Cubic LiGaIr4O8 from first principles

LiGaIr4O8 was built from CuInIr4O8 (F-43m; itself made from MnRh2O4 by substitution) by replacing Cu by Li, then replacing In by Ga.

Method
Structure relaxed by PBE in the program Quantum ESPRESSO. Also run on that structure: r2SCAN (VASP) and LDA (VASP). Relaxed separately: the machine-learned potential MACE-MPA-0.

Computing times, on virtual CPUs of a shared server
Method | k-points | One run
PBE (Quantum ESPRESSO) | 6×6×6 | 2.3 min on 8 CPUs
LDA (VASP) | 6×6×6 | not given
r2SCAN (VASP) | 6×6×6 | not given
MACE-MPA-0 | n/a | under 1 s on 1 CPU
One run is the wall time to compute the 14-atom cell from scratch, at fixed geometry with those k-points, plus any analysis of its bands, orbitals and charges, which differs between methods.

Spin-orbit coupling is left out of the properties listed below, though the crystal holds Ir.

Structure
The crystal is cubic (F-43m). Its primitive cell in POSCAR format:
LiGaIr4O8
1.0
-6.1451 0 0
-3.0726 -3.0726 4.3452
-3.0726 3.0726 4.3452
O Li Ga Ir
8 1 1 4
Direct
0.1637 0.6121 0.6121
0.6121 0.1637 0.6121
0.6121 0.6121 0.6121
0.1327 0.1327 0.1327
0.602 0.1327 0.1327
0.6121 0.6121 0.1637
0.1327 0.602 0.1327
0.1327 0.1327 0.602
0.75 0.75 0.75
0 0 0
0.3768 0.3768 0.3768
0.3768 0.8695 0.3768
0.8695 0.3768 0.3768
0.3768 0.3768 0.8695

Li has 4 O at 2.08 Å; Ga has 4 O at 2.00 Å; Ir has 6 O at 2.05 to 2.13 Å.

Properties
Method | Band gap (eV) | Formation energy (eV/atom) | Volume per atom (Å³)
PBE | 0.26 | −0.743 | 11.72
MACE-MPA-0 | n/a | −0.929 | 11.30
r2SCAN | 0.64 | n/a | n/a
LDA | 0.16 | n/a | n/a

Stability
At 0 K, MACE-MPA-0 finds almost no stiffness against one strain.